Relaxed structures: GaAlN2

The outermost plane of Ga on both faces of a (010) film of GaAlN2 was replaced by B or In. The film has 16 atoms in its cell. They relaxed, at the in-plane lattice that an earlier step gave it.

A (010) film of GaAlN2, about 8 Å thick, relaxed in PBEsol (VASP):
16
Lattice="5.8606 0 0 0 2.9266 0 0 0 19.1957" pbc="T T F"
Ga 2.18 0 6.506
N 0.688 1.463 6.493
N 3.706 1.463 6.456
Al 5.14 0 6.578
Ga 3.66 1.463 8.542
N 2.145 0 8.575
N 5.181 0 8.572
Al 0.73 1.463 8.572
Al 5.13 0 10.623
N 0.68 1.463 10.623
N 3.716 1.463 10.621
Ga 2.201 0 10.653
Al 0.72 1.463 12.617
N 2.155 0 12.74
N 5.172 0 12.703
Ga 3.68 1.463 12.69

A (010) film of GaAlN2, about 8 Å thick, relaxed in r2SCAN (VASP):
16
Lattice="5.8606 0 0 0 2.9266 0 0 0 19.1957" pbc="T T F"
Ga 2.18 0 6.506
N 0.685 1.463 6.497
N 3.709 1.463 6.461
Al 5.141 0 6.583
Ga 3.66 1.463 8.545
N 2.142 0 8.576
N 5.182 0 8.572
Al 0.728 1.463 8.574
Al 5.132 0 10.622
N 0.678 1.463 10.623
N 3.718 1.463 10.62
Ga 2.2 0 10.651
Al 0.719 1.463 12.613
N 2.152 0 12.735
N 5.176 0 12.698
Ga 3.681 1.463 12.689

A (010) film of GaAlN2, about 8 Å thick, with B for the outermost Ga, relaxed in PBEsol (VASP):
16
Lattice="5.8606 0 0 0 2.9266 0 0 0 19.2839" pbc="T T F"
N 4.009 1.463 6.279
Al 5.031 0 6.365
N 0.997 1.463 6.636
B 1.603 0 6.979
Ga 3.645 1.463 8.153
N 2.197 0 8.331
N 5.158 0 8.65
Al 0.702 1.463 8.702
Al 5.159 0 10.582
N 0.702 1.463 10.634
N 3.663 1.463 10.953
Ga 2.215 0 11.131
B 4.257 1.463 12.305
N 4.864 0 12.648
Al 0.829 1.463 12.919
N 1.852 0 13.005

A (010) film of GaAlN2, about 8 Å thick, with B for the outermost Ga, relaxed in r2SCAN (VASP):
16
Lattice="5.8606 0 0 0 2.9266 0 0 0 19.2839" pbc="T T F"
Al 5.034 0 6.341
N 4.028 1.463 6.272
N 0.986 1.463 6.638
B 1.596 0 6.986
Ga 3.654 1.463 8.142
N 2.196 0 8.323
N 5.156 0 8.657
Al 0.697 1.463 8.7
Al 5.164 0 10.584
N 0.704 1.463 10.627
N 3.664 1.463 10.961
Ga 2.206 0 11.142
B 4.264 1.463 12.298
N 4.875 0 12.646
Al 0.827 1.463 12.943
N 1.832 0 13.012

A (010) film of GaAlN2, about 8 Å thick, with In for the outermost Ga, relaxed in PBEsol (VASP):
16
Lattice="5.8606 0 0 0 2.9266 0 0 0 19.2839" pbc="T T F"
In 2.196 0 6.304
N 3.819 1.463 6.445
N 0.592 1.463 6.485
Al 5.145 0 6.616
N 2.144 0 8.632
N 5.187 0 8.609
Al 0.736 1.463 8.617
Ga 3.653 1.463 8.595
Ga 2.208 0 10.689
Al 5.124 0 10.667
N 0.674 1.463 10.675
N 3.716 1.463 10.652
Al 0.716 1.463 12.668
N 2.041 0 12.839
N 5.269 0 12.799
In 3.664 1.463 12.98

A (010) film of GaAlN2, about 8 Å thick, with In for the outermost Ga, relaxed in r2SCAN (VASP):
16
Lattice="5.8606 0 0 0 2.9266 0 0 0 19.2839" pbc="T T F"
In 2.197 0 6.295
N 3.822 1.463 6.45
N 0.591 1.463 6.485
Al 5.147 0 6.621
N 2.141 0 8.633
N 5.189 0 8.608
Al 0.736 1.463 8.62
Ga 3.653 1.463 8.596
Ga 2.208 0 10.687
Al 5.125 0 10.664
N 0.671 1.463 10.676
N 3.719 1.463 10.651
Al 0.714 1.463 12.663
N 2.038 0 12.834
N 5.27 0 12.798
In 3.663 1.463 12.989
